Ti3Se3S2Te (P1)

This crystal was modelled from Hf3Se5Te (R3; itself made from HfSe2 by substitution) by replacing 40% of the Se by S in an ordered pattern, then replacing Hf by Ti.

How was it computed?
We optimised the atoms and lattice with plane-wave r2SCAN+rVV10 in our DFT code. We then ran rev-vdW-DF2 (VASP) on the result. For comparison we relaxed it with rVV10 (our DFT code).

Computing times, on virtual CPUs of a shared AMD EPYC server
Method | k-points | One run
r2SCAN+rVV10 (our DFT code) | 6×6×6 | 2.1 min on 2 CPUs
rVV10 (our DFT code) | 6×6×6 | 2.4 min on 1 CPU
rev-vdW-DF2 (VASP) | 6×6×6 | not given
r2SCAN (our DFT code) | 6×6×6 | 3 min on 1 CPU
MVS (VASP) | 6×6×6 | not given
One run is the wall time to compute the 9-atom cell from scratch, at fixed geometry with those k-points, plus any analysis of its bands, orbitals and charges, which differs between methods.

The formation energy's elemental references include the S8 molecule. The density of states is a broadened average over interpolated bands, and can be 20% or more from the value at the Fermi level itself.

Where are the atoms?
The crystal is triclinic (P1). Its primitive cell in JSON:
{"lattice_angstrom": [[3.0035, 1.7826, 6.1743], [-3.1138, 1.7836, 6.2355], [-0.0543, -3.5095, 6.1872]], "species": ["S", "S", "Se", "Se", "Se", "Te", "Ti", "Ti", "Ti"], "fractional": [[0.7357, 0.4058, 0.0804], [0.9283, 0.9298, 0.9265], [0.4253, 0.0817, 0.7433], [0.5823, 0.593, 0.5804], [0.0903, 0.7368, 0.4229], [0.2293, 0.2461, 0.2392], [0.68, 0.0003, 0.3255], [0.3365, 0.6757, 0.9964], [0.9922, 0.3308, 0.6854]]}

What is known of its stability?
At 0 K, r2SCAN+rVV10 finds no imaginary vibration at the zone centre.

What does the calculation predict?
Property | r2SCAN+rVV10 | rVV10 | rev-vdW-DF2
Formation energy (eV/atom) | −1.321 | −1.127 | n/a
Volume per atom (Å³) | 22.30 | 22.73 | n/a
Bulk modulus (GPa) | n/a | 35 | n/a
Density of states at E_F (states/eV per atom) | 0.23 | 0.34 | 0.33

It has no band gap in r2SCAN+rVV10, and the states at the Fermi level are mainly Ti d.